Relaxed structures: Sn

Films of Sn with (001) faces were cut to different thicknesses. Each has the bulk's composition, and bare surfaces. The in-plane lattice was held at the bulk's, and all atoms relaxed.

The (001) surface of Sn (I4/mmm), 6.7 Å film, relaxed in PBEsol:
4
Lattice="3.9476 0 0 0 3.9476 0 0 0 18.06" pbc="T T F"
Sn 1.974 1.974 6.86
Sn 0 0 8.162
Sn 1.974 1.974 9.898
Sn 0 0 11.2

The (001) surface of Sn (I4/mmm), 6.7 Å film, relaxed in r2SCAN:
4
Lattice="4.0536 0 0 0 4.0536 0 0 0 18.06" pbc="T T F"
Sn 2.027 2.027 6.884
Sn 0 0 8.145
Sn 2.027 2.027 9.915
Sn 0 0 11.176

The (001) surface of Sn (I4/mmm), 11.8 Å film, relaxed in PBEsol:
7
Lattice="3.9476 0 0 0 3.9476 0 0 0 23.12" pbc="T T F"
Sn 1.974 1.974 6.63
Sn 0 0 8.073
Sn 1.974 1.974 9.749
Sn 0 0 11.56
Sn 1.974 1.974 13.371
Sn 0 0 15.047
Sn 1.974 1.974 16.49

The (001) surface of Sn (I4/mmm), 11.8 Å film, relaxed in r2SCAN:
7
Lattice="4.0536 0 0 0 4.0536 0 0 0 23.12" pbc="T T F"
Sn 2.027 2.027 6.816
Sn 0 0 8.077
Sn 2.027 2.027 9.855
Sn 0 0 11.56
Sn 2.027 2.027 13.265
Sn 0 0 15.043
Sn 2.027 2.027 16.304

The (001) surface of Sn (I4/mmm), 16.9 Å film, relaxed in PBEsol:
10
Lattice="3.9476 0 0 0 3.9476 0 0 0 28.1801" pbc="T T F"
Sn 1.974 1.974 6.664
Sn 0 0 8.006
Sn 1.974 1.974 9.826
Sn 0 0 11.437
Sn 1.974 1.974 13.281
Sn 0 0 14.899
Sn 1.974 1.974 16.743
Sn 0 0 18.355
Sn 1.974 1.974 20.174
Sn 0 0 21.516

The (001) surface of Sn (I4/mmm), 21.9 Å film, relaxed in PBEsol:
13
Lattice="3.9476 0 0 0 3.9476 0 0 0 33.2401" pbc="T T F"
Sn 1.974 1.974 6.735
Sn 0 0 8.089
Sn 1.974 1.974 9.864
Sn 0 0 11.444
Sn 1.974 1.974 13.305
Sn 0 0 14.95
Sn 1.974 1.974 16.62
Sn 0 0 18.29
Sn 1.974 1.974 19.935
Sn 0 0 21.796
Sn 1.974 1.974 23.376
Sn 0 0 25.151
Sn 1.974 1.974 26.505

The (001) surface of Sn (I4/mmm), 21.9 Å film, relaxed in r2SCAN:
13
Lattice="4.0536 0 0 0 4.0536 0 0 0 33.2401" pbc="T T F"
Sn 2.027 2.027 6.898
Sn 0 0 8.066
Sn 2.027 2.027 9.944
Sn 0 0 11.197
Sn 2.027 2.027 13.516
Sn 0 0 14.977
Sn 2.027 2.027 16.62
Sn 0 0 18.263
Sn 2.027 2.027 19.724
Sn 0 0 22.043
Sn 2.027 2.027 23.297
Sn 0 0 25.174
Sn 2.027 2.027 26.342
